Relaxed structures: In2Ga5P7

In In2Ga5P7, every Ga atom was replaced by B or Al. Each began in the structure of In2Ga5P7, and the atoms and the lattice relaxed within its symmetry.

In2Ga5P7 (R3m), relaxed in PBE (SIESTA):
{"group": "R3m", "cell": {"a": 4.008, "c": 68.97}, "sites": [["Ga", "3a", 0, 0, 0.2849], ["Ga", "3a", 0, 0, 0.4286], ["Ga", "3a", 0, 0, 0.5723], ["Ga", "3a", 0, 0, 0.8597], ["Ga", "3a", 0, 0, 0.9975], ["In", "3a", 0, 0, 0.1443], ["In", "3a", 0, 0, 0.7133], ["P", "3a", 0, 0, 0.0322], ["P", "3a", 0, 0, 0.1818], ["P", "3a", 0, 0, 0.3198], ["P", "3a", 0, 0, 0.4633], ["P", "3a", 0, 0, 0.6071], ["P", "3a", 0, 0, 0.7508], ["P", "3a", 0, 0, 0.8945]]}

In2B5P7 (R3m), unstable to distortion according to a learned potential, relaxed in PBE (SIESTA):
{"group": "R3m", "cell": {"a": 3.191, "c": 73.766}, "sites": [["B", "3a", 0, 0, 0.28], ["B", "3a", 0, 0, 0.4285], ["B", "3a", 0, 0, 0.5773], ["B", "3a", 0, 0, 0.8746], ["B", "3a", 0, 0, 0.9828], ["In", "3a", 0, 0, 0.1619], ["In", "3a", 0, 0, 0.7156], ["P", "3a", 0, 0, 0.0095], ["P", "3a", 0, 0, 0.1989], ["P", "3a", 0, 0, 0.3069], ["P", "3a", 0, 0, 0.4552], ["P", "3a", 0, 0, 0.6042], ["P", "3a", 0, 0, 0.7529], ["P", "3a", 0, 0, 0.9016]]}

In2Al5P7 (R3m), relaxed in PBE (SIESTA):
{"group": "R3m", "cell": {"a": 3.999, "c": 68.731}, "sites": [["Al", "3a", 0, 0, 0.0026], ["Al", "3a", 0, 0, 0.1404], ["Al", "3a", 0, 0, 0.4277], ["Al", "3a", 0, 0, 0.5715], ["Al", "3a", 0, 0, 0.7151], ["In", "3a", 0, 0, 0.2867], ["In", "3a", 0, 0, 0.8556], ["P", "3a", 0, 0, 0.1055], ["P", "3a", 0, 0, 0.249], ["P", "3a", 0, 0, 0.3929], ["P", "3a", 0, 0, 0.5369], ["P", "3a", 0, 0, 0.6802], ["P", "3a", 0, 0, 0.8179], ["P", "3a", 0, 0, 0.968]]}

In2Al5P7 (R3m), held on the lattice of In2Ga5P7, relaxed in PBEsol (VASP):
{"group": "R3m", "cell": {"a": 3.931, "c": 67.688}, "sites": [["Al", "3a", 0, 0, 0.0024], ["Al", "3a", 0, 0, 0.1406], ["Al", "3a", 0, 0, 0.4278], ["Al", "3a", 0, 0, 0.5715], ["Al", "3a", 0, 0, 0.7151], ["In", "3a", 0, 0, 0.2865], ["In", "3a", 0, 0, 0.8556], ["P", "3a", 0, 0, 0.1056], ["P", "3a", 0, 0, 0.2491], ["P", "3a", 0, 0, 0.3929], ["P", "3a", 0, 0, 0.5369], ["P", "3a", 0, 0, 0.6801], ["P", "3a", 0, 0, 0.8182], ["P", "3a", 0, 0, 0.9678]]}

In2Al5P7 (R3m), held on the lattice of In2Ga5P7, relaxed in PBE (SIESTA):
{"group": "R3m", "cell": {"a": 4.008, "c": 68.964}, "sites": [["Al", "3a", 0, 0, 0.0026], ["Al", "3a", 0, 0, 0.1404], ["Al", "3a", 0, 0, 0.4277], ["Al", "3a", 0, 0, 0.5715], ["Al", "3a", 0, 0, 0.7151], ["In", "3a", 0, 0, 0.2867], ["In", "3a", 0, 0, 0.8556], ["P", "3a", 0, 0, 0.1055], ["P", "3a", 0, 0, 0.249], ["P", "3a", 0, 0, 0.3929], ["P", "3a", 0, 0, 0.5369], ["P", "3a", 0, 0, 0.6802], ["P", "3a", 0, 0, 0.818], ["P", "3a", 0, 0, 0.968]]}
